Relaxed structures: InGa3Al2N6

In InGa3Al2N6, one Al atom in 4 (site 2 of 2) was replaced by Sc or Pb. All runs used one cell of 24 atoms, in which the atoms and the lattice relaxed.

Sc substituting for Al (site 2 of 2) in InGa3Al2N6 (Pm), 1 in 4, relaxed in r2SCAN (VASP):
24
Lattice="0 -6.4872 0 -5.6111 -3.2436 -0.0048 0.0237 3.2436 -7.9565" pbc="T T T"
Sc -2.761 1.622 -7.936
N -0.111 -3.25 -6.117
N -2.672 -1.622 -6.053
N -0.111 0.006 -6.117
N -2.665 -4.865 -5.875
In -4.682 -4.865 -5.302
Ga -1.842 -3.226 -5.278
In -4.657 -1.622 -5.3
Ga -1.842 -0.018 -5.278
N -1.804 -3.233 -3.281
N -1.804 -0.01 -3.281
N -4.7 -4.865 -3.181
N -4.696 -1.622 -3.139
Al -0.919 -1.622 -2.657
Ga -3.711 -6.467 -2.588
Al -0.943 -4.865 -2.638
Ga -3.711 -3.264 -2.588
N -0.893 -1.622 -0.796
N -1.005 -4.865 -0.741
N -3.744 -6.388 -0.631
N -3.744 -3.343 -0.631
Ga -0.031 -3.235 -0.097
Ga -0.031 -0.009 -0.097
Al -2.793 -4.865 -0.01

Sc substituting for Al (site 2 of 2) in InGa3Al2N6 (Pm), 1 in 4, relaxed in PBEsol (VASP):
24
Lattice="0 -6.4769 0 -5.6031 -3.2384 -0.0078 0.0195 3.2384 -7.941" pbc="T T T"
Sc -2.766 1.619 -7.924
N -0.114 -3.244 -6.104
N -0.114 0.006 -6.104
N -2.671 -1.619 -6.035
N -2.661 -4.858 -5.874
In -4.675 -4.858 -5.295
Ga -1.843 -3.222 -5.269
In -4.654 -1.619 -5.291
Ga -1.843 -0.017 -5.269
N -1.808 -3.229 -3.279
N -1.808 -0.01 -3.279
N -4.686 -4.858 -3.177
N -4.684 -1.619 -3.137
Al -0.92 -1.619 -2.655
Ga -3.705 -6.459 -2.586
Al -0.942 -4.858 -2.636
Ga -3.705 -3.256 -2.586
N -0.897 -1.619 -0.786
N -0.999 -4.858 -0.735
N -3.742 -6.385 -0.632
N -3.742 -3.331 -0.632
Ga -0.033 -3.23 -0.095
Ga -0.033 -0.009 -0.095
Al -2.791 -4.858 -0.01

Pb substituting for Al (site 2 of 2) in InGa3Al2N6 (Pm), 1 in 4, relaxed in r2SCAN (VASP):
24
Lattice="0 -6.5498 0 -5.6555 -3.2749 -0.025 -0.0046 3.2749 -8.0296" pbc="T T T"
Pb -2.859 -4.912 -7.992
N -0.128 -3.286 -6.181
N -0.128 0.011 -6.181
N -2.704 -1.637 -6.12
N -2.683 -4.912 -5.751
In -4.757 -4.912 -5.378
In -4.712 -1.637 -5.376
Ga -1.851 -3.237 -5.301
Ga -1.851 -0.038 -5.301
N -4.772 -4.912 -3.259
N -1.824 -3.255 -3.293
N -1.824 -0.02 -3.293
N -4.743 -1.637 -3.196
Ga -3.763 -6.513 -2.672
Al -0.956 -4.912 -2.662
Ga -3.763 -3.312 -2.672
Al -0.935 -1.637 -2.69
N -0.83 -1.637 -0.825
N -3.827 -6.328 -0.722
N -1.001 -4.912 -0.749
N -3.827 -3.497 -0.722
Ga -0.035 -3.265 -0.094
Ga -0.035 -0.01 -0.094
Al -2.792 -4.912 -0.022

Pb substituting for Al (site 2 of 2) in InGa3Al2N6 (Pm), 1 in 4, relaxed in PBEsol (VASP):
24
Lattice="0 -6.5373 0 -5.649 -3.2687 -0.026 -0.0061 3.2687 -8.0157" pbc="T T T"
Pb -2.857 -4.903 -7.981
N -0.131 -3.28 -6.169
N -0.131 0.011 -6.169
N -2.703 -1.634 -6.102
N -2.684 -4.903 -5.755
In -4.754 -4.903 -5.367
In -4.709 -1.634 -5.367
Ga -1.853 -3.23 -5.292
Ga -1.853 -0.039 -5.292
N -4.759 -4.903 -3.251
N -1.827 -3.25 -3.293
N -1.827 -0.018 -3.293
N -4.731 -1.634 -3.193
Ga -3.756 -6.503 -2.671
Al -0.954 -4.903 -2.662
Ga -3.756 -3.303 -2.671
Al -0.935 -1.634 -2.689
N -0.83 -1.634 -0.816
N -3.824 -6.324 -0.721
N -0.994 -4.903 -0.745
N -3.824 -3.482 -0.721
Ga -0.035 -3.262 -0.09
Ga -0.035 -0.006 -0.09
Al -2.786 -4.903 -0.017
